Relaxed structures: Sn2Si4C5Ge

Hydrostatic pressure was applied to Sn2Si4C5Ge. The atoms and the lattice relaxed at each pressure.

Sn2Si4C5Ge (Pmm2), relaxed in PBEsol:
{"group": "Pmm2", "cell": {"a": 3.308, "b": 10.266, "c": 4.726}, "sites": [["C", "1c", 0.5, 0, 0.4842], ["C", "2g", 0, 0.1376, 0.9767], ["C", "2h", 0.5, 0.3127, 0.5534], ["Ge", "1b", 0, 0.5, 0.9951], ["Si", "1a", 0, 0, 0.2419], ["Si", "1d", 0.5, 0.5, 0.6677], ["Si", "2h", 0.5, 0.1498, 0.7551], ["Sn", "2g", 0, 0.2969, 0.2703]]}

Sn2Si4C5Ge (Pmm2), relaxed in HSE06:
{"group": "Pmm2", "cell": {"a": 3.348, "b": 10.177, "c": 4.731}, "sites": [["C", "1c", 0.5, 0, 0.4837], ["C", "2g", 0, 0.1393, 0.9766], ["C", "2h", 0.5, 0.3143, 0.549], ["Ge", "1b", 0, 0.5, 0.9908], ["Si", "1a", 0, 0, 0.2389], ["Si", "1d", 0.5, 0.5, 0.6816], ["Si", "2h", 0.5, 0.1513, 0.7545], ["Sn", "2g", 0, 0.2988, 0.2724]]}

Sn2Si4C5Ge (Pmm2), relaxed in HISS:
{"group": "Pmm2", "cell": {"a": 3.344, "b": 10.095, "c": 4.711}, "sites": [["C", "1c", 0.5, 0, 0.4843], ["C", "2g", 0, 0.1402, 0.9771], ["C", "2h", 0.5, 0.315, 0.5468], ["Ge", "1b", 0, 0.5, 0.9889], ["Si", "1a", 0, 0, 0.2383], ["Si", "1d", 0.5, 0.5, 0.6861], ["Si", "2h", 0.5, 0.1521, 0.7543], ["Sn", "2g", 0, 0.2998, 0.2731]]}

Sn2Si4C5Ge (Pmm2), at 5 GPa, relaxed in r2SCAN:
{"group": "Pmm2", "cell": {"a": 3.303, "b": 10.143, "c": 4.695}, "sites": [["C", "1c", 0.5, 0, 0.4836], ["C", "2g", 0, 0.1384, 0.9759], ["C", "2h", 0.5, 0.3139, 0.5523], ["Ge", "1b", 0, 0.5, 0.9928], ["Si", "1a", 0, 0, 0.2404], ["Si", "1d", 0.5, 0.5, 0.6764], ["Si", "2h", 0.5, 0.1507, 0.7545], ["Sn", "2g", 0, 0.2983, 0.2707]]}

Sn2Si4C5Ge (Pmm2), at 5 GPa, relaxed in PBEsol:
{"group": "Pmm2", "cell": {"a": 3.241, "b": 10.264, "c": 4.66}, "sites": [["C", "1c", 0.5, 0, 0.4856], ["C", "2g", 0, 0.1362, 0.9777], ["C", "2h", 0.5, 0.3112, 0.5582], ["Ge", "1b", 0, 0.5, 0.9983], ["Si", "1a", 0, 0, 0.2448], ["Si", "1d", 0.5, 0.5, 0.6528], ["Si", "2h", 0.5, 0.1485, 0.7556], ["Sn", "2g", 0, 0.2957, 0.2677]]}

Sn2Si4C5Ge (Pmm2), at 5 GPa, relaxed in HSE06:
{"group": "Pmm2", "cell": {"a": 3.305, "b": 10.104, "c": 4.682}, "sites": [["C", "1c", 0.5, 0, 0.4835], ["C", "2g", 0, 0.1388, 0.976], ["C", "2h", 0.5, 0.3142, 0.551], ["Ge", "1b", 0, 0.5, 0.9922], ["Si", "1a", 0, 0, 0.2404], ["Si", "1d", 0.5, 0.5, 0.6772], ["Si", "2h", 0.5, 0.1509, 0.7547], ["Sn", "2g", 0, 0.2982, 0.2716]]}

Sn2Si4C5Ge (Pmm2), at 5 GPa, relaxed in HISS:
{"group": "Pmm2", "cell": {"a": 3.308, "b": 10.019, "c": 4.664}, "sites": [["C", "1c", 0.5, 0, 0.4838], ["C", "2g", 0, 0.1399, 0.9765], ["C", "2h", 0.5, 0.3149, 0.5482], ["Ge", "1b", 0, 0.5, 0.9898], ["Si", "1a", 0, 0, 0.2395], ["Si", "1d", 0.5, 0.5, 0.6834], ["Si", "2h", 0.5, 0.1518, 0.7545], ["Sn", "2g", 0, 0.2994, 0.2725]]}

Sn2Si4C5Ge (Pmm2), at 10 GPa, relaxed in r2SCAN:
{"group": "Pmm2", "cell": {"a": 3.251, "b": 10.106, "c": 4.648}, "sites": [["C", "1c", 0.5, 0, 0.484], ["C", "2g", 0, 0.1375, 0.976], ["C", "2h", 0.5, 0.313, 0.5551], ["Ge", "1b", 0, 0.5, 0.995], ["Si", "1a", 0, 0, 0.2423], ["Si", "1d", 0.5, 0.5, 0.6682], ["Si", "2h", 0.5, 0.1499, 0.7548], ["Sn", "2g", 0, 0.2973, 0.2693]]}

Sn2Si4C5Ge (Pmm2), at 10 GPa, relaxed in PBEsol:
{"group": "Pmm2", "cell": {"a": 3.18, "b": 10.282, "c": 4.594}, "sites": [["C", "1c", 0.5, 0, 0.4876], ["C", "2g", 0, 0.1348, 0.9792], ["C", "2h", 0.5, 0.3096, 0.5636], ["Ge", "1b", 0, 0.5, 0.0014], ["Si", "1a", 0, 0, 0.2476], ["Si", "1d", 0.5, 0.5, 0.635], ["Si", "2h", 0.5, 0.1472, 0.7559], ["Sn", "2g", 0, 0.2943, 0.2655]]}

Sn2Si4C5Ge (Pmm2), at 10 GPa, relaxed in HSE06:
{"group": "Pmm2", "cell": {"a": 3.242, "b": 10.091, "c": 4.636}, "sites": [["C", "1c", 0.5, 0, 0.484], ["C", "2g", 0, 0.1376, 0.9764], ["C", "2h", 0.5, 0.313, 0.5545], ["Ge", "1b", 0, 0.5, 0.9961], ["Si", "1a", 0, 0, 0.2427], ["Si", "1d", 0.5, 0.5, 0.6656], ["Si", "2h", 0.5, 0.1498, 0.7551], ["Sn", "2g", 0, 0.2966, 0.2698]]}

Sn2Si4C5Ge (Pmm2), at 10 GPa, relaxed in HISS:
{"group": "Pmm2", "cell": {"a": 3.273, "b": 9.96, "c": 4.623}, "sites": [["C", "1c", 0.5, 0, 0.4835], ["C", "2g", 0, 0.1394, 0.9759], ["C", "2h", 0.5, 0.3148, 0.5499], ["Ge", "1b", 0, 0.5, 0.9912], ["Si", "1a", 0, 0, 0.2407], ["Si", "1d", 0.5, 0.5, 0.6797], ["Si", "2h", 0.5, 0.1514, 0.7547], ["Sn", "2g", 0, 0.2988, 0.2719]]}

Sn2Si4C5Ge (Pmm2), at 15 GPa, relaxed in r2SCAN:
{"group": "Pmm2", "cell": {"a": 3.22, "b": 10.051, "c": 4.603}, "sites": [["C", "1c", 0.5, 0, 0.484], ["C", "2g", 0, 0.1371, 0.9757], ["C", "2h", 0.5, 0.3129, 0.5569], ["Ge", "1b", 0, 0.5, 0.9956], ["Si", "1a", 0, 0, 0.2433], ["Si", "1d", 0.5, 0.5, 0.6648], ["Si", "2h", 0.5, 0.1496, 0.7549], ["Sn", "2g", 0, 0.2969, 0.2686]]}

Sn2Si4C5Ge (Pmm2), at 15 GPa, relaxed in PBEsol:
{"group": "Pmm2", "cell": {"a": 3.145, "b": 10.244, "c": 4.542}, "sites": [["C", "1c", 0.5, 0, 0.4884], ["C", "2g", 0, 0.1342, 0.9796], ["C", "2h", 0.5, 0.3096, 0.5668], ["Ge", "1b", 0, 0.5, 0.0017], ["Si", "1a", 0, 0, 0.249], ["Si", "1d", 0.5, 0.5, 0.6273], ["Si", "2h", 0.5, 0.1469, 0.7559], ["Sn", "2g", 0, 0.2938, 0.2645]]}

Sn2Si4C5Ge (Pmm2), at 15 GPa, relaxed in HSE06:
{"group": "Pmm2", "cell": {"a": 3.212, "b": 10.036, "c": 4.592}, "sites": [["C", "1c", 0.5, 0, 0.484], ["C", "2g", 0, 0.1372, 0.9762], ["C", "2h", 0.5, 0.3129, 0.5562], ["Ge", "1b", 0, 0.5, 0.9966], ["Si", "1a", 0, 0, 0.2436], ["Si", "1d", 0.5, 0.5, 0.6624], ["Si", "2h", 0.5, 0.1495, 0.7552], ["Sn", "2g", 0, 0.2963, 0.2692]]}

Sn2Si4C5Ge (Pmm2), at 15 GPa, relaxed in HISS:
{"group": "Pmm2", "cell": {"a": 3.238, "b": 9.909, "c": 4.584}, "sites": [["C", "1c", 0.5, 0, 0.4834], ["C", "2g", 0, 0.1389, 0.9756], ["C", "2h", 0.5, 0.3146, 0.5516], ["Ge", "1b", 0, 0.5, 0.9927], ["Si", "1a", 0, 0, 0.2419], ["Si", "1d", 0.5, 0.5, 0.6757], ["Si", "2h", 0.5, 0.1509, 0.7548], ["Sn", "2g", 0, 0.2982, 0.2711]]}
